Relaxed structures: IrAl

The outermost plane of Al on both faces of a (110) film of IrAl was replaced by Zr, W or Pt. The film has 10 atoms in its cell. They relaxed, at the in-plane lattice that an earlier step gave it.

A (110) film of IrAl, about 11 Å thick, relaxed in PBEsol (Quantum ESPRESSO):
10
Lattice="2.9894 0 0 0 4.2277 0 0 0 21.4646" pbc="T T F"
Al 0 2.114 6.376
Ir 1.495 0 6.613
Al 0 0 8.6
Ir 1.495 2.114 8.665
Ir 1.495 0 10.732
Al 0 2.114 10.732
Ir 1.495 2.114 12.799
Al 0 0 12.865
Ir 1.495 0 14.852
Al 0 2.114 15.089

A (110) film of IrAl, about 11 Å thick, with Zr for the outermost Al, relaxed in PBEsol (Quantum ESPRESSO):
10
Lattice="2.9894 0 0 0 4.2277 0 0 0 21.7134" pbc="T T F"
Zr 0 2.114 6.218
Ir 1.495 0 6.687
Al 0 0 8.737
Ir 1.495 2.114 8.719
Ir 1.495 0 10.857
Al 0 2.114 10.857
Al 0 0 12.977
Ir 1.495 2.114 12.994
Ir 1.495 0 15.026
Zr 0 2.114 15.495

A (110) film of IrAl, about 11 Å thick, with W for the outermost Al, relaxed in PBEsol (Quantum ESPRESSO):
10
Lattice="2.9894 0 0 0 4.2277 0 0 0 21.7134" pbc="T T F"
W 0 2.114 6.446
Ir 1.495 0 6.656
Al 0 0 8.729
Ir 1.495 2.114 8.712
Ir 1.495 0 10.857
Al 0 2.114 10.857
Al 0 0 12.984
Ir 1.495 2.114 13.001
Ir 1.495 0 15.057
W 0 2.114 15.267

A (110) film of IrAl, about 11 Å thick, with Pt for the outermost Al, relaxed in PBEsol (Quantum ESPRESSO):
10
Lattice="2.9894 0 0 0 4.2277 0 0 0 21.7134" pbc="T T F"
Pt 0 2.114 6.4
Ir 1.495 0 6.775
Al 0 0 8.76
Ir 1.495 2.114 8.783
Ir 1.495 0 10.857
Al 0 2.114 10.857
Ir 1.495 2.114 12.931
Al 0 0 12.953
Ir 1.495 0 14.938
Pt 0 2.114 15.313
